Relaxed structures: InAlN2

In InAlN2, every In atom was replaced by Sc or Ga. Each began in the structure of InAlN2, and the atoms and the lattice relaxed within its symmetry.

GaAlN2 (P3m1), held on the lattice of InAlN2, relaxed in PBE (VASP):
{"group": "P3m1", "cell": {"a": 3.336, "c": 5.5}, "sites": [["Al", "1a", 0, 0, 0.5011], ["Ga", "1c", "2/3", "1/3", 0.0007], ["N", "1a", 0, 0, 0.8698], ["N", "1c", "2/3", "1/3", 0.3884]]}
